Relaxed structures: Cr3Ni12Zn

The amount of Pd in Cr3Ni12Zn was varied, by putting it in place of one Ni atom (site 1 of 5) in cells of 32 and 16 atoms. In each cell the atoms and the lattice relaxed.

Cr3Ni12Zn (P4/mmm), spin-polarized, relaxed in PBEsol:
{"group": "P4/mmm", "cell": {"a": 3.495, "c": 13.987}, "sites": [["Cr", "1a", 0, 0, 0], ["Cr", "2g", 0, 0, 0.2515], ["Ni", "1c", 0.5, 0.5, 0], ["Ni", "1d", 0.5, 0.5, 0.5], ["Ni", "2h", 0.5, 0.5, 0.2486], ["Ni", "4i", 0, 0.5, 0.1254], ["Ni", "4i", 0, 0.5, 0.371], ["Zn", "1b", 0, 0, 0.5]]}

Cr3Ni12Zn (P4/mmm), spin-polarized, relaxed in r2SCAN+rVV10:
{"group": "P4/mmm", "cell": {"a": 3.51, "c": 14.051}, "sites": [["Cr", "1a", 0, 0, 0], ["Cr", "2g", 0, 0, 0.2511], ["Ni", "1c", 0.5, 0.5, 0], ["Ni", "1d", 0.5, 0.5, 0.5], ["Ni", "2h", 0.5, 0.5, 0.2499], ["Ni", "4i", 0, 0.5, 0.1259], ["Ni", "4i", 0, 0.5, 0.3744], ["Zn", "1b", 0, 0, 0.5]]}

Pd substituting for Ni (site 1 of 5) in Cr3Ni12Zn (P4/mmm), 4.17% Pd, spin-polarized, relaxed in r2SCAN:
{"group": "I4/mmm", "cell": {"a": 5.019, "c": 28.231}, "sites": [["Cr", "4c", 0, 0.5, 0], ["Cr", "8g", 0, 0.5, 0.1265], ["Ni", "2b", 0, 0, 0.5], ["Ni", "4e", 0, 0, 0.1259], ["Ni", "4e", 0, 0, 0.2501], ["Ni", "4e", 0, 0, 0.3733], ["Ni", "16m", 0.2464, 0.2464, 0.4349], ["Ni", "16m", 0.2497, 0.2497, 0.1878], ["Pd", "2a", 0, 0, 0], ["Zn", "4d", 0, 0.5, 0.25]]}

Pd substituting for Ni (site 1 of 5) in Cr3Ni12Zn (P4/mmm), 4.17% Pd, spin-polarized, relaxed in PBEsol:
{"group": "I4/mmm", "cell": {"a": 4.978, "c": 27.997}, "sites": [["Cr", "4c", 0, 0.5, 0], ["Cr", "8g", 0, 0.5, 0.1267], ["Ni", "2b", 0, 0, 0.5], ["Ni", "4e", 0, 0, 0.1254], ["Ni", "4e", 0, 0, 0.2501], ["Ni", "4e", 0, 0, 0.3738], ["Ni", "16m", 0.2467, 0.2467, 0.4351], ["Ni", "16m", 0.2496, 0.2496, 0.1862], ["Pd", "2a", 0, 0, 0], ["Zn", "4d", 0, 0.5, 0.25]]}

Pd substituting for Ni (site 1 of 5) in Cr3Ni12Zn (P4/mmm), 4.17% Pd, spin-polarized, relaxed in r2SCAN+rVV10:
{"group": "I4/mmm", "cell": {"a": 5.001, "c": 28.117}, "sites": [["Cr", "4c", 0, 0.5, 0], ["Cr", "8g", 0, 0.5, 0.1265], ["Ni", "2b", 0, 0, 0.5], ["Ni", "4e", 0, 0, 0.1259], ["Ni", "4e", 0, 0, 0.2501], ["Ni", "4e", 0, 0, 0.3733], ["Ni", "16m", 0.2465, 0.2465, 0.4349], ["Ni", "16m", 0.2497, 0.2497, 0.1878], ["Pd", "2a", 0, 0, 0], ["Zn", "4d", 0, 0.5, 0.25]]}

Pd substituting for Ni (site 1 of 5) in Cr3Ni12Zn (P4/mmm), 8.33% Pd, spin-polarized, relaxed in r2SCAN:
{"group": "P4/mmm", "cell": {"a": 3.567, "c": 14.178}, "sites": [["Cr", "1a", 0, 0, 0], ["Cr", "2g", 0, 0, 0.2559], ["Ni", "1d", 0.5, 0.5, 0.5], ["Ni", "2h", 0.5, 0.5, 0.2555], ["Ni", "4i", 0, 0.5, 0.1346], ["Ni", "4i", 0, 0.5, 0.3771], ["Pd", "1c", 0.5, 0.5, 0], ["Zn", "1b", 0, 0, 0.5]]}

Pd substituting for Ni (site 1 of 5) in Cr3Ni12Zn (P4/mmm), 8.33% Pd, spin-polarized, relaxed in PBEsol:
{"group": "P4/mmm", "cell": {"a": 3.54, "c": 14.024}, "sites": [["Cr", "1a", 0, 0, 0], ["Cr", "2g", 0, 0, 0.2553], ["Ni", "1d", 0.5, 0.5, 0.5], ["Ni", "2h", 0.5, 0.5, 0.2542], ["Ni", "4i", 0, 0.5, 0.1341], ["Ni", "4i", 0, 0.5, 0.3736], ["Pd", "1c", 0.5, 0.5, 0], ["Zn", "1b", 0, 0, 0.5]]}

Pd substituting for Ni (site 1 of 5) in Cr3Ni12Zn (P4/mmm), 8.33% Pd, spin-polarized, relaxed in r2SCAN+rVV10:
{"group": "P4/mmm", "cell": {"a": 3.555, "c": 14.108}, "sites": [["Cr", "1a", 0, 0, 0], ["Cr", "2g", 0, 0, 0.2557], ["Ni", "1d", 0.5, 0.5, 0.5], ["Ni", "2h", 0.5, 0.5, 0.2555], ["Ni", "4i", 0, 0.5, 0.1345], ["Ni", "4i", 0, 0.5, 0.377], ["Pd", "1c", 0.5, 0.5, 0], ["Zn", "1b", 0, 0, 0.5]]}
